Relaxed structures: Ge3Si

In Ge3Si, a fraction x of the Si atoms was replaced by Sn. Every composition used one cell of 12 atoms with 3 of these sites, and the atoms and the lattice relaxed.

Ge9SnSi2 (Cm), relaxed in r2SCAN (VASP):
{"group": "Cm", "cell": {"a": 14.976, "b": 4.016, "c": 9.628, "beta": 106.04}, "sites": [["Ge", "2a", 0.0338, 0.5, 0.1378], ["Ge", "2a", 0.0764, 0, 0.5685], ["Ge", "2a", 0.133, 0, 0.203], ["Ge", "2a", 0.2483, 0.5, 0.9326], ["Ge", "2a", 0.2587, 0, 0.0814], ["Ge", "2a", 0.2991, 0.5, 0.5311], ["Ge", "2a", 0.3656, 0.5, 0.7991], ["Ge", "2a", 0.4093, 0, 0.2636], ["Ge", "2a", 0.46, 0, 0.8746], ["Si", "2a", 0.204, 0, 0.4601], ["Si", "2a", 0.4228, 0.5, 0.4081], ["Sn", "2a", 0.0889, 0.5, 0.7401]]}

Ge9SnSi2 (Cm), relaxed in PBEsol (GPAW):
{"group": "Cm", "cell": {"a": 14.98, "b": 4.024, "c": 9.629, "beta": 106.01}, "sites": [["Ge", "2a", 0.0338, 0.5, 0.1382], ["Ge", "2a", 0.0767, 0, 0.5689], ["Ge", "2a", 0.1329, 0, 0.2029], ["Ge", "2a", 0.248, 0.5, 0.932], ["Ge", "2a", 0.2584, 0, 0.0809], ["Ge", "2a", 0.2993, 0.5, 0.5313], ["Ge", "2a", 0.3658, 0.5, 0.799], ["Ge", "2a", 0.409, 0, 0.2636], ["Ge", "2a", 0.4601, 0, 0.8748], ["Si", "2a", 0.2046, 0, 0.4601], ["Si", "2a", 0.4227, 0.5, 0.4082], ["Sn", "2a", 0.0887, 0.5, 0.7399]]}

Ge9Sn2Si (Cm), relaxed in r2SCAN (VASP):
{"group": "Cm", "cell": {"a": 15.267, "b": 4.084, "c": 9.773, "beta": 105.91}, "sites": [["Ge", "2a", 0.0319, 0.5, 0.1341], ["Ge", "2a", 0.0691, 0, 0.5771], ["Ge", "2a", 0.1291, 0, 0.1862], ["Ge", "2a", 0.2482, 0.5, 0.9285], ["Ge", "2a", 0.2595, 0, 0.0767], ["Ge", "2a", 0.3114, 0.5, 0.5406], ["Ge", "2a", 0.3683, 0.5, 0.8031], ["Ge", "2a", 0.4093, 0, 0.2624], ["Ge", "2a", 0.4587, 0, 0.8781], ["Si", "2a", 0.4236, 0.5, 0.4066], ["Sn", "2a", 0.0861, 0.5, 0.7452], ["Sn", "2a", 0.2045, 0, 0.4615]]}

Ge9Sn2Si (Cm), relaxed in PBEsol (GPAW):
{"group": "Cm", "cell": {"a": 15.247, "b": 4.089, "c": 9.768, "beta": 105.87}, "sites": [["Ge", "2a", 0.0321, 0.5, 0.1347], ["Ge", "2a", 0.0696, 0, 0.5778], ["Ge", "2a", 0.1292, 0, 0.1861], ["Ge", "2a", 0.2478, 0.5, 0.9282], ["Ge", "2a", 0.2597, 0, 0.0764], ["Ge", "2a", 0.3111, 0.5, 0.5403], ["Ge", "2a", 0.3682, 0.5, 0.8028], ["Ge", "2a", 0.4093, 0, 0.2626], ["Ge", "2a", 0.4586, 0, 0.8783], ["Si", "2a", 0.4237, 0.5, 0.4064], ["Sn", "2a", 0.086, 0.5, 0.7454], ["Sn", "2a", 0.2046, 0, 0.4611]]}
